Relaxed structures: LuMoO4

In LuMoO4, one Lu atom in 4 was replaced by Zr, La or Dy. All runs used one cell of 24 atoms, in which the atoms and the lattice relaxed.

LuMoO4 (C2/c), spin-polarized, relaxed in r2SCAN:
{"group": "C2/c", "cell": {"a": 6.884, "b": 10.852, "c": 5.022, "beta": 131.4}, "sites": [["Lu", "4e", 0, 0.1314, 0.25], ["Mo", "4e", 0, 0.3982, 0.75], ["O", "8f", 0.1496, 0.2925, 0.6419], ["O", "8f", 0.2473, 0.4664, 0.2111]]}

Zr substituting for Lu in LuMoO4 (C2/c), 1 in 4, spin-polarized, relaxed in r2SCAN:
24
Lattice="-0.1044 -5.3712 -3.7656 -0.1044 5.3712 -3.7656 6.8315 0 -0.0314" pbc="T T T"
O 4.146 -0.343 -6.736
Mo 2.379 1.103 -6.602
O 0.612 -0.343 -6.467
O 2.117 -2.264 -5.181
O 5.52 3.102 -5.102
O 2.534 0.406 -4.805
Lu 4.132 -1.412 -4.728
Mo 0.717 -1.087 -4.715
Lu 0.731 3.959 -4.709
O 5.783 0.319 -4.605
O 6.175 -2.27 -4.367
O 2.746 3.107 -4.257
O 3.862 -3.104 -3.235
O 0.524 2.208 -3.209
O 0.922 -0.328 -2.951
Lu 5.899 -3.964 -2.852
Mo 5.899 1.062 -2.852
Zr 2.484 1.436 -2.836
O 4.045 -0.328 -2.721
O 4.443 2.208 -2.463
O 1.105 -3.104 -2.437
O 6.015 0.319 -1.099
Mo 4.251 -1.087 -0.957
O 2.433 0.406 -0.867

Zr substituting for Lu in LuMoO4 (C2/c), 1 in 4, spin-polarized, relaxed in PBEsol:
24
Lattice="-0.1065 -5.343 -3.7725 -0.1065 5.343 -3.7725 6.7581 0 -0.0256" pbc="T T T"
O 4.09 -0.338 -6.734
Mo 2.348 1.069 -6.612
O 0.606 -0.338 -6.489
O 2.072 -2.267 -5.198
O 5.446 3.083 -5.118
O 2.493 0.388 -4.805
Lu 4.077 -1.408 -4.732
Mo 0.706 -1.057 -4.72
Lu 0.726 3.935 -4.719
O 5.725 0.318 -4.614
O 6.114 -2.26 -4.358
O 2.73 3.076 -4.253
O 3.805 -3.085 -3.245
O 0.5 2.203 -3.229
Lu 5.833 -3.938 -2.852
O 0.906 -0.31 -2.944
Mo 5.833 1.041 -2.852
Zr 2.454 1.432 -2.839
O 4.002 -0.31 -2.734
O 1.104 -3.085 -2.433
O 4.409 2.203 -2.449
O 5.942 0.318 -1.089
Mo 4.203 -1.057 -0.958
O 2.416 0.388 -0.873

La substituting for Lu in LuMoO4 (C2/c), 1 in 4, spin-polarized, relaxed in r2SCAN:
24
Lattice="-0.1444 -5.5106 -3.8107 -0.1444 5.5106 -3.8107 6.9694 0 0.0346" pbc="T T T"
O 4.286 -0.412 -6.8
Mo 2.361 1.148 -6.656
O 0.436 -0.412 -6.511
O 5.575 3.24 -5.163
O 2.099 -2.245 -5.02
O 2.525 0.298 -4.985
Mo 0.661 -1.101 -4.778
Lu 0.652 4.067 -4.77
Lu 4.214 -1.443 -4.73
O 5.783 0.393 -4.581
O 2.767 3.266 -4.481
O 6.26 -2.27 -4.304
O 3.922 -3.268 -3.276
O 0.325 2.346 -3.312
O 0.79 -0.401 -3.021
Lu 5.99 -4.06 -2.828
Mo 5.99 1.123 -2.828
La 2.505 1.464 -2.845
O 4.22 -0.401 -2.669
O 1.088 -3.268 -2.414
O 4.685 2.346 -2.379
O 6.197 0.393 -1.075
Mo 4.35 -1.101 -0.912
O 2.486 0.298 -0.705

La substituting for Lu in LuMoO4 (C2/c), 1 in 4, spin-polarized, relaxed in PBEsol:
24
Lattice="-0.1486 -5.4633 -3.8211 -0.1486 5.4633 -3.8211 6.8763 0 0.0458" pbc="T T T"
O 4.185 -0.374 -6.792
Mo 2.319 1.085 -6.67
O 0.452 -0.374 -6.548
O 5.469 3.2 -5.173
O 2.052 -2.231 -5.049
O 2.478 0.284 -4.965
Mo 0.651 -1.063 -4.794
Lu 0.629 4.025 -4.785
Lu 4.157 -1.438 -4.733
O 5.714 0.371 -4.605
O 2.734 3.233 -4.469
O 6.193 -2.263 -4.299
O 3.841 -3.231 -3.275
O 0.307 2.329 -3.331
O 0.745 -0.378 -3.017
Lu 5.905 -4.021 -2.826
Mo 5.905 1.08 -2.826
La 2.467 1.454 -2.849
O 4.189 -0.378 -2.68
O 1.094 -3.231 -2.422
O 4.628 2.329 -2.366
O 6.096 0.371 -1.047
Mo 4.283 -1.063 -0.903
O 2.457 0.284 -0.732
